Relaxed structures from a DFT study of interstitial Ti in C (Fd-3m)

They can include metastable forms and reference structures, such as a clean host or a free molecule. Learned potentials proposed many of the starting structures, and made any amorphous part.

A periodic cell (C128Ti, charge -2), relaxed in HSE06:
129
Lattice="7.1195 -7.1195 0 7.1195 0 7.1195 0 -7.1195 7.1195" pbc="T T T"
C 4.902 -3.997 1.341
C 3.108 -2.256 1.307
C 1.33 -0.449 1.333
C 6.706 -5.769 1.368
C 7.553 -8.461 2.223
C 5.792 -6.672 2.233
C 4.008 -4.895 2.224
C 2.214 -3.127 2.221
C 3 -0.552 3.014
C 6.675 -7.562 3.119
C 4.899 -5.784 3.116
C 8.446 -5.784 3.111
C 3.115 -4.013 3.111
C 6.678 -4.004 3.114
C 4.905 -2.274 3.069
C 1.324 -2.233 3.116
C 7.587 -10.212 4.005
C 9.306 -8.481 3.987
C 5.789 -8.446 4.008
C 4.007 -6.672 4.005
C 7.561 -6.671 4.005
C 2.23 -4.892 4.008
C 5.784 -4.894 4.004
C 4.003 -3.13 3.99
C 4.768 -0.667 4.632
C 6.694 -9.317 4.91
C 4.898 -7.561 4.896
C 8.451 -7.558 4.892
C 3.12 -5.784 4.896
C 6.671 -5.782 4.895
C 1.366 -3.985 4.909
C 4.894 -4.007 4.89
C 8.415 -3.973 4.883
C 3.095 -2.247 4.884
C 6.674 -2.227 4.881
C 9.984 -5.61 5.019
C 11.107 -8.476 5.718
C 7.641 -11.971 5.832
C 5.797 -10.174 5.832
C 9.354 -10.231 5.782
C 4.005 -8.449 5.785
C 7.576 -8.438 5.785
C 2.231 -6.671 5.788
C 5.784 -6.673 5.785
C 9.294 -6.651 5.8
C 4.009 -4.896 5.785
C 7.546 -4.887 5.788
C 5.782 -3.113 5.777
C 10.262 -7.539 6.643
C 6.701 -11.092 6.708
C 4.899 -9.33 6.689
C 8.475 -9.33 6.675
C 3.115 -7.567 6.669
C 6.678 -7.562 6.675
C 1.37 -5.773 6.699
C 4.894 -5.789 6.674
C 8.422 -5.788 6.699
C 3.125 -4.003 6.677
C 6.662 -4.006 6.676
C 10.178 -3.941 6.726
C 4.896 -2.218 6.652
C 8.438 -2.214 6.666
C 6.732 -0.471 6.709
C 12.202 -5.847 6.872
C 7.598 -13.801 7.593
C 5.818 -11.975 7.626
C 9.356 -12.017 7.57
C 3.999 -10.231 7.568
C 7.587 -10.216 7.578
C 11.134 -10.237 7.565
C 2.216 -8.46 7.555
C 5.785 -8.466 7.55
C 12.907 -8.461 7.563
C 9.369 -8.438 7.553
C 4.003 -6.689 7.553
C 7.554 -6.669 7.575
C 11.17 -6.68 7.587
C 5.781 -4.903 7.569
C 9.321 -4.888 7.586
C 7.553 -3.118 7.565
C 4.904 -7.61 8.409
C 8.468 -7.559 8.45
C 3.097 -5.796 8.438
C 8.473 -11.12 8.464
C 6.686 -9.341 8.455
C 10.25 -9.34 8.452
C 12.019 -7.577 8.469
C 6.672 -5.799 8.456
C 10.247 -5.781 8.453
C 4.894 -4.031 8.468
C 8.438 -4.015 8.466
C 6.663 -2.234 8.454
C 9.309 -13.814 9.321
C 11.107 -12.083 9.332
C 5.786 -10.25 9.329
C 3.977 -8.521 9.281
C 7.582 -8.452 9.343
C 11.136 -8.453 9.346
C 5.797 -6.728 9.284
C 9.351 -6.669 9.344
C 7.577 -12.013 9.359
C 9.365 -10.236 9.35
C 12.901 -10.242 9.35
C 7.554 -4.901 9.354
C 4.761 -6.058 10.026
C 10.25 -11.143 10.246
C 8.465 -9.343 10.235
C 12.014 -9.329 10.225
C 6.683 -7.572 10.227
C 10.24 -7.561 10.233
C 8.456 -5.783 10.24
C 6.707 -3.977 10.238
C 4.025 -7.024 10.79
C 9.278 -11.985 11.114
C 7.551 -10.221 11.125
C 11.145 -10.197 11.116
C 5.802 -8.52 11.073
C 9.346 -8.446 11.126
C 7.568 -6.658 11.143
C 13.079 -11.762 11.283
Ti 11.905 -12.973 11.981
C 12.109 -10.941 12.003
C 10.233 -9.331 12.015
C 8.456 -7.559 12.016
C 6.813 -5.709 12.108
C 10.818 -11.891 12.913
C 9.31 -10.2 12.91
C 7.564 -8.457 12.901
C 13.117 -13.677 13.167

A periodic cell (C128Ti, charge +4), relaxed in HSE06:
129
Lattice="7.1195 -7.1195 0 7.1195 0 7.1195 0 -7.1195 7.1195" pbc="T T T"
C 3.114 -2.226 1.334
C 1.337 -0.45 1.334
C 6.688 -5.791 1.359
C 4.892 -3.995 1.358
C 7.564 -8.453 2.226
C 5.784 -6.677 2.236
C 4.003 -4.896 2.236
C 2.229 -3.118 2.226
C 3.052 -0.511 3.049
C 6.674 -7.564 3.116
C 4.896 -5.786 3.121
C 8.43 -5.791 3.102
C 3.119 -4.007 3.116
C 6.672 -4.008 3.117
C 1.337 -2.226 3.109
C 4.892 -2.249 3.104
C 7.587 -10.213 4.007
C 9.323 -8.476 4.008
C 5.784 -8.443 4.003
C 4.005 -6.674 4.005
C 7.552 -6.677 4.003
C 2.237 -4.895 4.003
C 5.782 -4.897 4.006
C 4.003 -3.127 4.004
C 6.687 -9.321 4.889
C 4.896 -7.558 4.894
C 8.431 -7.577 4.889
C 3.123 -5.785 4.894
C 6.669 -5.785 4.894
C 10.033 -5.785 4.893
C 1.359 -3.995 4.89
C 4.896 -4.012 4.894
C 8.431 -3.994 4.899
C 6.687 -2.25 4.899
C 3.105 -2.248 4.89
C 4.897 -0.641 4.898
C 7.612 -11.998 5.8
C 5.8 -10.185 5.8
C 9.346 -10.237 5.787
C 7.561 -8.453 5.787
C 11.106 -8.502 5.801
C 4.003 -8.443 5.783
C 2.237 -6.676 5.784
C 5.782 -6.673 5.782
C 9.295 -6.691 5.8
C 4.006 -4.896 5.782
C 7.552 -4.895 5.785
C 5.784 -3.127 5.785
C 6.676 -11.124 6.675
C 4.892 -9.322 6.684
C 8.455 -9.346 6.672
C 3.119 -7.563 6.672
C 6.672 -7.562 6.671
C 10.232 -7.568 6.677
C 1.36 -5.79 6.684
C 4.896 -5.785 6.667
C 8.431 -5.781 6.686
C 3.118 -4.008 6.671
C 6.674 -4.007 6.672
C 10.173 -3.941 6.738
C 4.901 -2.249 6.686
C 8.457 -2.225 6.678
C 6.741 -0.509 6.737
C 12.02 -5.79 6.867
C 7.587 -13.791 7.586
C 5.8 -11.999 7.614
C 9.345 -12.011 7.561
C 4.01 -10.214 7.584
C 7.565 -10.232 7.566
C 11.119 -10.238 7.561
C 2.228 -8.453 7.562
C 5.786 -8.453 7.561
C 9.338 -8.459 7.568
C 12.902 -8.477 7.586
C 4.004 -6.676 7.552
C 7.561 -6.678 7.562
C 11.107 -6.692 7.61
C 5.785 -4.894 7.552
C 9.323 -4.899 7.584
C 7.563 -3.118 7.561
C 4.892 -7.576 8.43
C 3.105 -5.79 8.43
C 6.687 -5.78 8.43
C 4.901 -3.994 8.43
C 8.454 -11.126 8.453
C 6.673 -9.345 8.454
C 10.236 -9.345 8.454
C 8.455 -7.563 8.454
C 12.02 -7.578 8.478
C 10.225 -5.781 8.476
C 8.457 -4 8.454
C 6.683 -2.226 8.454
C 9.323 -13.791 9.322
C 7.561 -12.011 9.346
C 11.106 -11.998 9.296
C 5.786 -10.238 9.346
C 9.338 -10.231 9.34
C 12.902 -10.214 9.322
C 4.01 -8.476 9.323
C 7.566 -8.458 9.34
C 11.119 -8.453 9.346
C 5.799 -6.691 9.294
C 9.346 -6.678 9.346
C 7.586 -4.898 9.322
C 4.897 -5.782 10.039
C 10.232 -11.122 10.231
C 8.455 -9.344 10.235
C 12.021 -9.322 10.222
C 6.676 -7.566 10.233
C 10.237 -7.562 10.236
C 8.478 -5.781 10.223
C 6.74 -3.943 10.172
C 10.996 -13.926 10.991
C 13.036 -11.886 11
C 9.294 -11.998 11.107
C 7.561 -10.237 11.12
C 11.107 -10.189 11.106
C 5.8 -8.505 11.108
C 9.346 -8.453 11.121
C 7.61 -6.691 11.108
Ti 12 -12.91 12.011
C 12.018 -10.935 12.01
C 10.225 -9.323 12.017
C 8.478 -7.576 12.018
C 6.862 -5.784 12.014
C 9.323 -10.214 12.899
C 7.586 -8.477 12.9
C 13.038 -13.92 13.033
C 11.001 -11.882 13.031

A periodic cell (C128Ti, charge -4), relaxed in HSE06:
129
Lattice="7.1195 -7.1195 0 7.1195 0 7.1195 0 -7.1195 7.1195" pbc="T T T"
C 4.902 -3.999 1.337
C 3.11 -2.259 1.301
C 1.329 -0.444 1.329
C 6.704 -5.761 1.366
C 7.554 -8.458 2.22
C 5.791 -6.67 2.229
C 4.007 -4.892 2.219
C 2.211 -3.124 2.219
C 3.005 -0.542 3.019
C 6.671 -7.56 3.116
C 4.9 -5.784 3.114
C 8.444 -5.783 3.115
C 3.117 -4.012 3.107
C 6.677 -4.002 3.114
C 4.903 -2.267 3.069
C 1.332 -2.225 3.115
C 7.603 -10.204 3.996
C 9.306 -8.475 3.986
C 5.793 -8.45 4.008
C 4.011 -6.676 4.005
C 7.556 -6.673 4.005
C 2.234 -4.891 4.007
C 5.783 -4.896 4.003
C 4.002 -3.125 3.988
C 4.76 -0.642 4.634
C 6.707 -9.31 4.916
C 4.9 -7.568 4.896
C 8.436 -7.569 4.897
C 3.123 -5.785 4.894
C 6.667 -5.782 4.897
C 1.376 -3.98 4.906
C 4.893 -4.005 4.888
C 8.414 -3.977 4.889
C 3.099 -2.238 4.883
C 6.67 -2.222 4.881
C 9.946 -5.64 5.059
C 11.106 -8.464 5.719
C 7.652 -11.971 5.83
C 5.824 -10.172 5.809
C 9.36 -10.227 5.781
C 4.01 -8.466 5.785
C 7.578 -8.438 5.784
C 2.234 -6.674 5.787
C 5.782 -6.678 5.784
C 9.261 -6.685 5.802
C 4.01 -4.895 5.785
C 7.536 -4.889 5.792
C 5.779 -3.109 5.776
C 10.658 -4.9 5.926
C 10.255 -7.542 6.639
C 6.714 -11.094 6.704
C 4.904 -9.349 6.676
C 8.476 -9.329 6.677
C 3.118 -7.574 6.665
C 6.675 -7.568 6.677
C 1.373 -5.773 6.697
C 4.894 -5.791 6.674
C 8.406 -5.794 6.704
C 3.126 -4.002 6.677
C 6.657 -4.004 6.675
C 4.894 -2.21 6.651
C 8.426 -2.206 6.663
C 6.727 -0.452 6.696
C 10.139 -3.959 6.753
C 12.207 -5.838 6.865
C 5.782 -8.477 7.546
C 7.595 -13.799 7.589
C 5.823 -11.977 7.623
C 9.357 -12.017 7.568
C 3.988 -10.245 7.56
C 7.592 -10.219 7.579
C 11.135 -10.234 7.564
C 2.212 -8.46 7.553
C 9.371 -8.44 7.556
C 12.906 -8.448 7.554
C 4.002 -6.692 7.552
C 7.543 -6.67 7.579
C 11.168 -6.666 7.574
C 5.778 -4.903 7.569
C 9.3 -4.876 7.612
C 7.545 -3.112 7.566
C 4.903 -7.611 8.41
C 3.095 -5.794 8.436
C 10.242 -5.774 8.448
C 6.66 -2.227 8.446
C 8.476 -11.121 8.469
C 6.69 -9.345 8.454
C 10.25 -9.343 8.454
C 8.467 -7.561 8.452
C 12.018 -7.568 8.461
C 6.666 -5.798 8.459
C 4.893 -4.027 8.467
C 8.417 -4.013 8.478
C 9.306 -13.811 9.322
C 11.102 -12.079 9.33
C 5.783 -10.251 9.327
C 12.908 -10.241 9.343
C 3.972 -8.516 9.282
C 7.582 -8.452 9.347
C 11.141 -8.453 9.341
C 5.784 -6.722 9.288
C 9.355 -6.671 9.342
C 7.56 -4.895 9.349
C 7.577 -12.013 9.363
C 9.37 -10.241 9.357
C 4.742 -6.05 10.019
C 8.467 -9.348 10.238
C 12.016 -9.335 10.223
C 6.682 -7.568 10.23
C 10.244 -7.568 10.233
C 8.462 -5.783 10.236
C 6.746 -3.975 10.22
C 10.26 -11.159 10.257
C 4.008 -6.99 10.817
C 9.283 -11.999 11.126
C 7.548 -10.222 11.13
C 11.178 -10.233 11.124
C 5.792 -8.508 11.076
C 9.358 -8.462 11.13
C 7.577 -6.659 11.139
C 13.159 -11.765 11.25
C 12.24 -10.914 11.92
Ti 11.908 -12.893 11.986
C 10.249 -9.363 12.024
C 8.463 -7.564 12.014
C 6.828 -5.696 12.088
C 9.31 -10.202 12.921
C 7.559 -8.449 12.902
C 13.118 -13.654 13.145

A periodic cell (C128Ti, charge -3, net moment 1 μB), relaxed in HSE06:
129
Lattice="7.1195 -7.1195 0 7.1195 0 7.1195 0 -7.1195 7.1195" pbc="T T T"
C 4.902 -4 1.335
C 3.11 -2.256 1.304
C 1.331 -0.446 1.332
C 6.706 -5.765 1.368
C 7.554 -8.459 2.22
C 5.792 -6.671 2.231
C 4.008 -4.894 2.22
C 2.214 -3.125 2.22
C 3.004 -0.54 3.02
C 6.673 -7.562 3.117
C 4.899 -5.784 3.114
C 8.441 -5.784 3.111
C 3.117 -4.012 3.108
C 6.675 -4.003 3.113
C 4.904 -2.268 3.07
C 1.33 -2.228 3.114
C 7.598 -10.208 4
C 9.307 -8.477 3.987
C 5.792 -8.449 4.008
C 4.01 -6.675 4.005
C 7.557 -6.674 4.005
C 2.234 -4.891 4.006
C 5.783 -4.895 4.003
C 4.003 -3.127 3.989
C 4.756 -0.651 4.634
C 6.706 -9.312 4.914
C 4.899 -7.565 4.895
C 8.442 -7.567 4.895
C 3.122 -5.785 4.894
C 6.668 -5.783 4.896
C 1.373 -3.982 4.907
C 4.894 -4.006 4.889
C 8.41 -3.976 4.886
C 3.097 -2.242 4.884
C 6.67 -2.221 4.881
C 9.949 -5.642 5.034
C 11.105 -8.469 5.718
C 7.649 -11.97 5.829
C 5.819 -10.174 5.82
C 9.358 -10.229 5.782
C 4.008 -8.458 5.785
C 7.577 -8.438 5.785
C 2.234 -6.673 5.788
C 5.783 -6.676 5.785
C 9.274 -6.678 5.802
C 4.01 -4.896 5.784
C 7.54 -4.889 5.791
C 5.779 -3.11 5.777
C 10.258 -7.544 6.643
C 6.709 -11.092 6.706
C 4.902 -9.343 6.681
C 8.476 -9.331 6.677
C 3.117 -7.571 6.667
C 6.676 -7.566 6.677
C 1.373 -5.772 6.698
C 4.894 -5.79 6.674
C 8.411 -5.794 6.704
C 3.126 -4.003 6.677
C 6.659 -4.004 6.675
C 10.14 -3.943 6.734
C 4.894 -2.213 6.651
C 8.428 -2.207 6.664
C 6.734 -0.459 6.702
C 12.213 -5.855 6.876
C 5.783 -8.471 7.549
C 7.599 -13.8 7.591
C 5.82 -11.98 7.625
C 9.358 -12.017 7.57
C 3.993 -10.241 7.557
C 7.591 -10.219 7.58
C 11.134 -10.235 7.564
C 2.214 -8.46 7.554
C 12.907 -8.453 7.557
C 9.369 -8.442 7.558
C 4.003 -6.69 7.553
C 7.548 -6.672 7.579
C 11.172 -6.676 7.577
C 5.78 -4.903 7.57
C 9.303 -4.882 7.601
C 7.548 -3.115 7.565
C 4.904 -7.609 8.412
C 3.097 -5.795 8.438
C 10.245 -5.779 8.447
C 6.661 -2.23 8.45
C 8.476 -11.122 8.468
C 6.687 -9.343 8.455
C 10.251 -9.343 8.456
C 8.467 -7.562 8.453
C 12.017 -7.575 8.466
C 6.67 -5.798 8.459
C 4.894 -4.029 8.467
C 8.429 -4.015 8.471
C 9.308 -13.812 9.322
C 11.106 -12.081 9.331
C 5.782 -10.25 9.327
C 12.907 -10.242 9.346
C 3.974 -8.516 9.283
C 7.58 -8.452 9.347
C 11.14 -8.455 9.345
C 5.792 -6.722 9.291
C 9.355 -6.671 9.342
C 7.561 -4.898 9.348
C 7.577 -12.014 9.36
C 9.369 -10.241 9.357
C 4.756 -6.046 10.031
C 8.466 -9.346 10.238
C 12.017 -9.334 10.225
C 6.682 -7.569 10.231
C 10.243 -7.566 10.233
C 8.462 -5.784 10.237
C 6.732 -3.978 10.222
C 10.257 -11.155 10.256
C 4.014 -6.99 10.808
C 9.271 -11.997 11.119
C 7.547 -10.221 11.127
C 11.169 -10.22 11.124
C 5.791 -8.509 11.077
C 9.354 -8.456 11.128
C 7.575 -6.658 11.142
C 13.123 -11.766 11.254
Ti 11.908 -12.918 12.004
C 12.206 -10.924 11.951
C 10.244 -9.349 12.021
C 8.461 -7.562 12.015
C 6.825 -5.704 12.098
C 9.301 -10.196 12.917
C 7.561 -8.451 12.901
C 10.683 -11.939 12.954
C 13.13 -13.665 13.153

A periodic cell (C128Ti, charge +3, net moment 1 μB), relaxed in HSE06:
129
Lattice="7.1195 -7.1195 0 7.1195 0 7.1195 0 -7.1195 7.1195" pbc="T T T"
C 3.108 -2.241 1.323
C 1.321 -0.456 1.322
C 6.683 -5.786 1.352
C 4.896 -3.999 1.352
C 7.556 -8.457 2.222
C 5.783 -6.675 2.232
C 4.005 -4.897 2.232
C 2.223 -3.124 2.222
C 3.018 -0.545 3.026
C 6.672 -7.564 3.114
C 4.896 -5.786 3.12
C 8.43 -5.794 3.101
C 3.118 -4.009 3.114
C 6.673 -4.008 3.119
C 4.888 -2.25 3.103
C 1.337 -2.226 3.108
C 7.606 -10.193 4.011
C 9.312 -8.486 4
C 5.787 -8.443 4.007
C 4.006 -6.674 4.007
C 7.552 -6.677 4.003
C 2.238 -4.892 4.007
C 5.782 -4.897 4.007
C 4.003 -3.128 4.004
C 6.698 -9.31 4.901
C 4.897 -7.559 4.895
C 8.435 -7.576 4.889
C 3.123 -5.785 4.896
C 6.67 -5.786 4.895
C 10.061 -5.815 4.874
C 1.372 -3.984 4.901
C 4.895 -4.012 4.896
C 8.436 -4 4.898
C 3.106 -2.245 4.889
C 6.681 -2.245 4.899
C 4.868 -0.616 4.88
C 7.637 -11.981 5.832
C 5.817 -10.16 5.832
C 9.355 -10.23 5.794
C 11.105 -8.494 5.798
C 4.005 -8.447 5.784
C 7.568 -8.444 5.794
C 2.233 -6.674 5.784
C 5.783 -6.673 5.785
C 9.304 -6.693 5.798
C 4.006 -4.896 5.785
C 7.553 -4.897 5.787
C 5.783 -3.126 5.787
C 6.694 -11.106 6.696
C 4.899 -9.318 6.693
C 8.461 -9.339 6.681
C 3.114 -7.568 6.666
C 6.674 -7.559 6.677
C 10.234 -7.567 6.677
C 1.363 -5.783 6.692
C 4.894 -5.787 6.67
C 8.435 -5.784 6.685
C 3.122 -4.006 6.677
C 6.671 -4.01 6.675
C 10.195 -3.962 6.718
C 4.898 -2.245 6.685
C 8.453 -2.229 6.672
C 6.719 -0.487 6.716
C 12.024 -5.778 6.798
C 3.996 -6.683 7.545
C 7.577 -13.791 7.578
C 5.802 -11.996 7.605
C 9.343 -12.011 7.562
C 4.009 -10.223 7.578
C 7.575 -10.223 7.582
C 11.123 -10.24 7.57
C 2.221 -8.46 7.555
C 5.786 -8.455 7.562
C 9.343 -8.455 7.574
C 12.899 -8.47 7.579
C 7.558 -6.675 7.57
C 11.114 -6.684 7.594
C 5.781 -4.898 7.56
C 9.33 -4.901 7.578
C 7.56 -3.121 7.561
C 4.886 -7.598 8.417
C 3.083 -5.795 8.416
C 6.671 -5.782 8.446
C 4.899 -4.01 8.446
C 8.46 -11.124 8.462
C 6.676 -9.34 8.463
C 10.24 -9.346 8.461
C 8.454 -7.561 8.461
C 12.018 -7.571 8.468
C 10.23 -5.784 8.468
C 8.454 -4.008 8.452
C 6.675 -2.228 8.451
C 9.303 -13.805 9.308
C 7.56 -12.012 9.347
C 11.084 -12.022 9.29
C 5.786 -10.238 9.347
C 12.904 -10.222 9.336
C 3.994 -8.496 9.308
C 11.123 -8.452 9.348
C 5.774 -6.714 9.289
C 9.347 -6.675 9.348
C 7.577 -4.896 9.336
C 9.345 -10.232 9.351
C 7.565 -8.452 9.351
C 4.746 -5.933 9.972
C 10.239 -11.133 10.238
C 8.456 -9.343 10.241
C 12.023 -9.327 10.228
C 6.666 -7.561 10.24
C 10.239 -7.562 10.238
C 8.474 -5.778 10.229
C 6.753 -3.931 10.195
C 10.95 -13.967 10.943
C 9.3 -12.007 11.112
C 7.561 -10.237 11.124
C 11.127 -10.198 11.118
C 5.791 -8.499 11.113
C 9.347 -8.452 11.124
C 7.601 -6.672 11.118
C 13.154 -11.767 11.174
Ti 12.022 -12.889 11.84
C 10.232 -9.332 12.016
C 8.47 -7.569 12.016
C 12.07 -10.928 12.05
C 6.87 -5.735 12.051
C 9.332 -10.226 12.898
C 7.575 -8.469 12.899
C 13.015 -13.847 13.028
C 11.075 -11.908 13.031

A periodic cell (C128Ti, charge +2), relaxed in DD-RSH-CAM:
129
Lattice="7.1195 -7.1195 0 7.1195 0 7.1195 0 -7.1195 7.1195" pbc="T T T"
C 6.69 -5.804 1.337
C 4.906 -4.021 1.344
C 3.129 -2.244 1.345
C 1.352 -0.467 1.344
C 7.58 -8.475 2.232
C 5.792 -6.698 2.221
C 4.016 -4.911 2.233
C 2.239 -3.133 2.233
C 6.684 -7.586 3.113
C 4.907 -5.81 3.114
C 8.472 -5.799 3.113
C 3.13 -4.027 3.117
C 6.695 -4.022 3.114
C 1.347 -2.244 3.117
C 4.912 -2.244 3.117
C 3.13 -0.461 3.117
C 7.573 -10.247 4.013
C 5.797 -8.476 4.014
C 9.347 -8.463 3.991
C 4.015 -6.693 4.016
C 7.57 -6.687 3.994
C 2.242 -4.916 4.014
C 5.806 -4.923 3.992
C 4.029 -3.145 3.989
C 3.132 -2.244 4.835
C 6.669 -9.359 4.89
C 4.906 -7.589 4.902
C 8.454 -7.568 4.88
C 3.135 -5.826 4.888
C 6.69 -5.805 4.893
C 10.244 -5.784 4.891
C 1.333 -4.041 4.893
C 4.928 -4.042 4.877
C 8.474 -4.021 4.903
C 6.711 -2.25 4.889
C 4.927 -0.447 4.893
C 9.336 -10.284 5.705
C 7.517 -8.443 5.748
C 11.17 -8.449 5.708
C 4.052 -4.984 5.739
C 5.866 -3.167 5.742
C 7.576 -12.034 5.808
C 5.793 -10.25 5.798
C 4.016 -8.475 5.798
C 2.241 -6.698 5.799
C 5.796 -6.701 5.784
C 9.327 -6.636 5.751
C 7.583 -4.912 5.785
C 6.683 -11.139 6.688
C 4.905 -9.362 6.687
C 8.31 -9.269 6.673
C 3.131 -7.588 6.688
C 6.661 -7.566 6.68
C 10.159 -7.43 6.672
C 1.354 -5.809 6.689
C 4.932 -5.837 6.678
C 8.451 -5.776 6.681
C 12.025 -5.796 6.688
C 3.223 -4.194 6.653
C 6.722 -4.045 6.678
C 10.248 -4.019 6.688
C 5.076 -2.334 6.655
C 8.474 -2.246 6.688
C 6.695 -0.468 6.688
Ti 10.259 -9.384 7.118
C 9.063 -8.18 7.52
C 4.333 -3.449 7.481
C 7.58 -13.816 7.576
C 9.379 -12.059 7.582
C 5.795 -12.03 7.577
C 4.016 -10.251 7.575
C 7.549 -10.233 7.583
C 2.239 -8.475 7.575
C 5.786 -8.469 7.576
C 12.943 -8.495 7.581
C 4.024 -6.705 7.575
C 11.117 -6.666 7.582
C 7.531 -6.648 7.584
C 5.85 -4.967 7.582
C 9.353 -4.903 7.576
C 7.589 -3.14 7.575
C 8.486 -11.123 8.458
C 6.672 -9.352 8.477
C 4.907 -7.586 8.469
C 12.009 -7.601 8.457
C 8.373 -7.485 8.527
C 3.141 -5.819 8.475
C 6.692 -5.805 8.473
C 10.238 -5.786 8.476
C 5.008 -4.121 8.512
C 8.472 -4.021 8.469
C 6.705 -2.255 8.474
C 10.221 -9.339 8.849
C 7.582 -12.028 9.341
C 9.358 -13.816 9.352
C 11.148 -12.056 9.374
C 5.794 -10.252 9.353
C 12.939 -10.264 9.373
C 4.017 -8.474 9.352
C 7.548 -8.461 9.381
C 5.794 -6.696 9.363
C 9.344 -6.665 9.38
C 7.58 -4.91 9.363
C 9.328 -10.264 9.454
C 11.147 -8.446 9.454
C 10.26 -11.16 10.278
C 8.442 -9.352 10.287
C 12.045 -9.374 10.278
C 6.677 -7.578 10.262
C 10.237 -7.558 10.286
C 4.913 -5.812 10.259
C 8.465 -5.79 10.262
C 6.698 -4.026 10.258
C 11.131 -13.808 11.132
C 9.359 -12.033 11.133
C 12.918 -12.034 11.148
C 7.576 -10.252 11.136
C 5.801 -8.479 11.133
C 11.143 -10.26 11.157
C 9.349 -8.465 11.162
C 7.574 -6.689 11.15
C 12.03 -11.144 12.038
C 10.249 -9.363 12.036
C 8.466 -7.58 12.04
C 6.688 -5.803 12.037
C 12.918 -13.811 12.927
C 11.133 -12.028 12.917
C 9.358 -10.252 12.918
C 7.582 -8.477 12.918

A periodic cell (C128Ti, charge +1, net moment 1 μB), relaxed in DD-RSH-CAM:
129
Lattice="7.1195 -7.1195 0 7.1195 0 7.1195 0 -7.1195 7.1195" pbc="T T T"
C 6.693 -5.768 1.347
C 4.901 -3.997 1.341
C 3.117 -2.226 1.335
C 1.349 -0.44 1.343
C 7.576 -8.448 2.233
C 4.009 -4.89 2.228
C 2.218 -3.123 2.211
C 5.811 -6.645 2.257
C 6.693 -7.555 3.133
C 4.904 -5.768 3.134
C 8.467 -5.779 3.124
C 3.108 -4.037 3.083
C 6.681 -3.994 3.125
C 1.306 -2.233 3.084
C 4.883 -2.225 3.12
C 3.117 -0.456 3.119
C 7.513 -10.261 3.955
C 9.303 -8.48 3.968
C 5.79 -8.448 4.018
C 4.009 -6.674 4.011
C 7.577 -6.669 4.022
C 2.199 -4.95 3.952
C 5.786 -4.878 4.024
C 3.973 -3.15 3.968
C 2.92 -2.405 4.686
C 1.207 -4.131 4.77
C 6.652 -9.355 4.873
C 4.9 -7.561 4.905
C 8.468 -7.58 4.905
C 3.107 -5.819 4.865
C 6.681 -5.776 4.907
C 10.245 -5.778 4.898
C 4.874 -3.989 4.913
C 8.464 -4.001 4.901
C 6.689 -2.219 4.9
C 4.951 -0.401 4.89
C 9.123 -10.452 5.568
C 7.513 -12.066 5.76
C 5.773 -10.239 5.781
C 4.007 -8.454 5.79
C 7.534 -8.469 5.761
C 2.218 -6.691 5.78
C 5.785 -6.669 5.791
C 9.365 -6.657 5.796
C 3.973 -4.934 5.753
C 7.572 -4.889 5.792
C 5.812 -3.095 5.806
C 11.367 -8.233 5.921
C 8.289 -9.474 6.549
C 2.924 -4.212 6.503
Ti 10.252 -9.449 6.554
C 6.652 -11.147 6.665
C 4.895 -9.346 6.676
C 3.117 -7.568 6.676
C 6.673 -7.571 6.676
C 10.322 -7.407 6.743
C 1.307 -5.816 6.669
C 4.884 -5.783 6.677
C 8.463 -5.779 6.678
C 12.041 -5.753 6.689
C 6.688 -4.001 6.682
C 10.241 -4 6.678
C 8.466 -2.222 6.679
C 6.719 -0.415 6.694
C 5.101 -2.128 6.773
C 9.304 -12.052 7.544
C 7.577 -13.788 7.574
C 5.791 -12.004 7.573
C 7.533 -10.261 7.552
C 4.007 -10.232 7.568
C 2.231 -8.453 7.569
C 5.782 -8.456 7.565
C 13.01 -8.39 7.633
C 4.003 -6.676 7.564
C 7.568 -6.676 7.558
C 11.173 -6.594 7.621
C 5.788 -4.893 7.561
C 9.351 -4.889 7.568
C 7.578 -3.11 7.571
C 9.432 -8.3 7.72
C 11.359 -10.105 7.778
C 8.466 -11.116 8.442
C 3.117 -5.785 8.446
C 6.673 -5.792 8.444
C 8.457 -4.008 8.447
C 6.672 -9.346 8.451
C 4.893 -7.568 8.454
C 8.451 -7.537 8.483
C 12.061 -7.52 8.501
C 10.251 -5.756 8.477
C 4.948 -4.012 8.498
C 6.719 -2.209 8.486
C 10.318 -9.281 8.609
C 11.124 -12.012 9.345
C 4.002 -8.456 9.346
C 7.568 -8.463 9.345
C 5.781 -6.682 9.339
C 7.558 -4.905 9.328
C 9.352 -13.79 9.351
C 7.577 -12.001 9.354
C 5.784 -10.229 9.353
C 9.364 -10.225 9.364
C 12.935 -10.23 9.373
C 11.171 -8.403 9.424
C 9.352 -6.662 9.359
C 10.245 -11.123 10.244
C 8.463 -9.343 10.241
C 6.674 -7.576 10.229
C 4.889 -5.791 10.229
C 8.447 -5.81 10.211
C 6.66 -4.017 10.218
C 12.04 -9.332 10.267
C 10.25 -7.545 10.265
C 11.124 -13.795 11.129
C 9.353 -12.01 11.131
C 12.89 -12.023 11.117
C 7.572 -10.229 11.132
C 11.13 -10.23 11.134
C 5.789 -8.458 11.128
C 9.351 -8.454 11.132
C 7.558 -6.692 11.117
C 12.012 -11.126 12.014
C 10.24 -9.343 12.021
C 8.458 -7.573 12.013
C 6.661 -5.802 12.004
C 12.936 -13.766 12.91
C 11.13 -12.006 12.91
C 9.35 -10.232 12.909
C 7.578 -8.449 12.912
